Relaxed structures: Nb3AlC2

The amount of Ga in Nb3AlC2 was varied, by putting it in place of one Al atom in cells of 36 and 24 atoms. In each cell the atoms and the lattice relaxed.

Nb3AlC2 (P63/mmc), relaxed in PBE (Quantum ESPRESSO):
{"group": "P6_3/mmc", "cell": {"a": 3.123, "c": 19.189}, "sites": [["Al", "2b", 0, 0, 0.25], ["C", "4f", "1/3", "2/3", 0.0691], ["Nb", "2a", 0, 0, 0], ["Nb", "4f", "1/3", "2/3", 0.6329]]}

Ga substituting for Al in Nb3AlC2 (P63/mmc), 16.7% Ga, relaxed in PBE (Quantum ESPRESSO) (doubtful: differences from other cells or methods may come from unequal k-meshes, smearings or other settings):
{"group": "P-62m", "cell": {"a": 5.404, "c": 19.195}, "sites": [["Al", "1a", 0, 0, 0], ["Al", "2c", "1/3", "2/3", 0], ["Al", "2d", "1/3", "2/3", 0.5], ["C", "6i", 0, 0.3333, 0.1813], ["C", "6i", 0, 0.6665, 0.3194], ["Ga", "1b", 0, 0, 0.5], ["Nb", "2e", 0, 0, 0.2502], ["Nb", "4h", "1/3", "2/3", 0.2504], ["Nb", "6i", 0, 0.3327, 0.3835], ["Nb", "6i", 0, 0.6666, 0.1171]]}

Ga substituting for Al in Nb3AlC2 (P63/mmc), 25% Ga, relaxed in PBE (Quantum ESPRESSO):
{"group": "P-6m2", "cell": {"a": 3.125, "c": 38.287}, "sites": [["Al", "1b", 0, 0, 0.5], ["Al", "2g", 0, 0, 0.2495], ["C", "2h", "1/3", "2/3", 0.1589], ["C", "2h", "1/3", "2/3", 0.3401], ["C", "2i", "2/3", "1/3", 0.0896], ["C", "2i", "2/3", "1/3", 0.4094], ["Ga", "1a", 0, 0, 0], ["Nb", "2g", 0, 0, 0.1242], ["Nb", "2g", 0, 0, 0.3748], ["Nb", "2h", "1/3", "2/3", 0.0578], ["Nb", "2h", "1/3", "2/3", 0.4413], ["Nb", "2i", "2/3", "1/3", 0.1908], ["Nb", "2i", "2/3", "1/3", 0.3082]]}
